Crystal record: InCu2BiSb2 (R3m)

This crystal was derived from InAu2BiSb2 (R3m; itself made from AuIn2 by substitution) by replacing Au by Cu.

How was it computed?
VASP relaxed the cell in PBE, with PBE PAW potentials (Cu, In_d, Sb, Bi_d), a 500 eV cutoff, Gaussian smearing of 0.1 eV. A copy was also relaxed with the machine-learned potential PET-OMat-S.

Computing times, on virtual CPUs of a shared server
Method | k-points | One run
PBE (VASP) | 8×8×8 | 5.8 min on 1 CPU
PET-OMat-S | n/a | under 1 s on 1 CPU
One run is the wall time to compute the 6-atom cell from scratch, at fixed geometry with those k-points, plus any analysis of its bands, orbitals and charges, which differs between methods.

The density of states is a broadened average over interpolated bands, and can be 20% or more from the value at the Fermi level itself. In a related crystal, the density of states at E_F still moved on a denser k-mesh.

Where are the atoms?
data_InCu2BiSb2
_symmetry_space_group_name_H-M 'R3m'
_symmetry_Int_Tables_number 160
_cell_length_a 4.486
_cell_length_b 4.486
_cell_length_c 25.082
_cell_angle_alpha 90
_cell_angle_beta 90
_cell_angle_gamma 120
loop_
_atom_site_label
_atom_site_fract_x
_atom_site_fract_y
_atom_site_fract_z
In1 0 0 0.8769
Sb1 0 0 0.6235
Sb2 0 0 0.1323
Cu1 0 0 0.9895
Cu2 0 0 0.5002
Bi1 0 0 0.3776

What does the calculation predict?
Method | Formation energy (eV/atom) | Volume per atom (Å³) | Bulk modulus (GPa) | Density of states at E_F (states/eV per atom)
PBE | 0.064 | 24.28 | n/a | 0.41
PET-OMat-S | 0.070 | 24.24 | 54 | n/a

It has no band gap in PBE.

What is known of its stability?
At 0 K, PET-OMat-S finds it unstable, with imaginary vibration in a supercell of 24 atoms (down to 26i cm⁻¹). In PBE it is unstable against its elements.